Relaxed structures: YCuO2

In YCuO2, one Y atom in 8 was replaced by Sc or Ti. All runs used one cell of 32 atoms, in which the atoms and the lattice relaxed.

YCuO2 (P63/mmc), relaxed in r2SCAN+D3(BJ)-ATM:
{"group": "P6_3/mmc", "cell": {"a": 3.522, "c": 11.317}, "sites": [["Cu", "2d", "1/3", "2/3", 0.75], ["O", "4f", "1/3", "2/3", 0.5905], ["Y", "2a", 0, 0, 0]]}

YCuO2 (P63/mmc), relaxed in HISS:
{"group": "P6_3/mmc", "cell": {"a": 3.518, "c": 11.375}, "sites": [["Cu", "2c", "1/3", "2/3", 0.25], ["O", "4f", "1/3", "2/3", 0.0905], ["Y", "2a", 0, 0, 0]]}

Sc substituting for Y in YCuO2 (P63/mmc), 1 in 8, relaxed in r2SCAN:
{"group": "P-3m1", "cell": {"a": 6.989, "c": 11.33}, "sites": [["Cu", "2d", "1/3", "2/3", 0.7512], ["Cu", "6i", 0.1599, 0.3197, 0.248], ["O", "2d", "1/3", "2/3", 0.5917], ["O", "2d", "1/3", "2/3", 0.9109], ["O", "6i", 0.1584, 0.3169, 0.0885], ["O", "6i", 0.1666, 0.3332, 0.4078], ["Sc", "1a", 0, 0, 0], ["Y", "1b", 0, 0, 0.5], ["Y", "3e", 0, 0.5, 0], ["Y", "3f", 0, 0.5, 0.5]]}

Sc substituting for Y in YCuO2 (P63/mmc), 1 in 8, relaxed in PBEsol:
{"group": "P-3m1", "cell": {"a": 6.954, "c": 11.253}, "sites": [["Cu", "2d", "1/3", "2/3", 0.7511], ["Cu", "6i", 0.1589, 0.3179, 0.2481], ["O", "2d", "1/3", "2/3", 0.5913], ["O", "2d", "1/3", "2/3", 0.9112], ["O", "6i", 0.1586, 0.3171, 0.0881], ["O", "6i", 0.1666, 0.3333, 0.4081], ["Sc", "1a", 0, 0, 0], ["Y", "1b", 0, 0, 0.5], ["Y", "3e", 0, 0.5, 0], ["Y", "3f", 0, 0.5, 0.5]]}

Sc substituting for Y in YCuO2 (P63/mmc), 1 in 8, relaxed in r2SCAN+D3(BJ)-ATM:
{"group": "P-3m1", "cell": {"a": 6.968, "c": 11.316}, "sites": [["Cu", "2d", "1/3", "2/3", 0.7511], ["Cu", "6i", 0.1599, 0.3198, 0.248], ["O", "2d", "1/3", "2/3", 0.5917], ["O", "2d", "1/3", "2/3", 0.9108], ["O", "6i", 0.1584, 0.3168, 0.0885], ["O", "6i", 0.1666, 0.3332, 0.4077], ["Sc", "1a", 0, 0, 0], ["Y", "1b", 0, 0, 0.5], ["Y", "3e", 0, 0.5, 0], ["Y", "3f", 0, 0.5, 0.5]]}

Sc substituting for Y in YCuO2 (P63/mmc), 1 in 8, relaxed in HISS:
{"group": "P-3m1", "cell": {"a": 6.965, "c": 11.366}, "sites": [["Cu", "2d", "1/3", "2/3", 0.751], ["Cu", "6i", 0.1616, 0.3232, 0.2481], ["O", "2d", "1/3", "2/3", 0.5916], ["O", "2d", "1/3", "2/3", 0.9108], ["O", "6i", 0.1587, 0.3174, 0.0885], ["O", "6i", 0.1666, 0.3331, 0.4079], ["Sc", "1a", 0, 0, 0], ["Y", "1b", 0, 0, 0.5], ["Y", "3e", 0, 0.5, 0], ["Y", "3f", 0, 0.5, 0.5]]}

Ti substituting for Y in YCuO2 (P63/mmc), 1 in 8, spin-polarized, relaxed in r2SCAN (doubtful: the run may have ended in a false, metastable or unconverged electronic or spin state):
{"group": "P-3m1", "cell": {"a": 6.959, "c": 11.334}, "sites": [["Cu", "2d", "1/3", "2/3", 0.7517], ["Cu", "6i", 0.1569, 0.3138, 0.2475], ["O", "2d", "1/3", "2/3", 0.5921], ["O", "2d", "1/3", "2/3", 0.9116], ["O", "6i", 0.1554, 0.3107, 0.088], ["O", "6i", 0.1665, 0.3331, 0.4071], ["Ti", "1a", 0, 0, 0], ["Y", "1b", 0, 0, 0.5], ["Y", "3e", 0, 0.5, 0], ["Y", "3f", 0, 0.5, 0.5]]}

Ti substituting for Y in YCuO2 (P63/mmc), 1 in 8, spin-polarized, relaxed in PBEsol:
{"group": "P-3m1", "cell": {"a": 6.939, "c": 11.207}, "sites": [["Cu", "2d", "1/3", "2/3", 0.7516], ["Cu", "6i", 0.156, 0.312, 0.2465], ["O", "2d", "1/3", "2/3", 0.5914], ["O", "2d", "1/3", "2/3", 0.9122], ["O", "6i", 0.1549, 0.3097, 0.0857], ["O", "6i", 0.1665, 0.333, 0.4072], ["Ti", "1a", 0, 0, 0], ["Y", "1b", 0, 0, 0.5], ["Y", "3e", 0, 0.5, 0], ["Y", "3f", 0, 0.5, 0.5]]}

Ti substituting for Y in YCuO2 (P63/mmc), 1 in 8, spin-polarized, relaxed in r2SCAN+D3(BJ)-ATM (doubtful: the run may have ended in a false, metastable or unconverged electronic or spin state):
{"group": "P-3m1", "cell": {"a": 6.938, "c": 11.32}, "sites": [["Cu", "2d", "1/3", "2/3", 0.7517], ["Cu", "6i", 0.1565, 0.313, 0.2475], ["O", "2d", "1/3", "2/3", 0.5922], ["O", "2d", "1/3", "2/3", 0.9115], ["O", "6i", 0.1553, 0.3106, 0.088], ["O", "6i", 0.1666, 0.3331, 0.407], ["Ti", "1a", 0, 0, 0], ["Y", "1b", 0, 0, 0.5], ["Y", "3e", 0, 0.5, 0], ["Y", "3f", 0, 0.5, 0.5]]}

Ti substituting for Y in YCuO2 (P63/mmc), 1 in 8, spin-polarized, relaxed in HISS:
{"group": "P-3m1", "cell": {"a": 6.948, "c": 11.346}, "sites": [["Cu", "2d", "1/3", "2/3", 0.7513], ["Cu", "6i", 0.1589, 0.3178, 0.2472], ["O", "2d", "1/3", "2/3", 0.5917], ["O", "2d", "1/3", "2/3", 0.9113], ["O", "6i", 0.1562, 0.3124, 0.0871], ["O", "6i", 0.1665, 0.3329, 0.4072], ["Ti", "1a", 0, 0, 0], ["Y", "1b", 0, 0, 0.5], ["Y", "3e", 0, 0.5, 0], ["Y", "3f", 0, 0.5, 0.5]]}
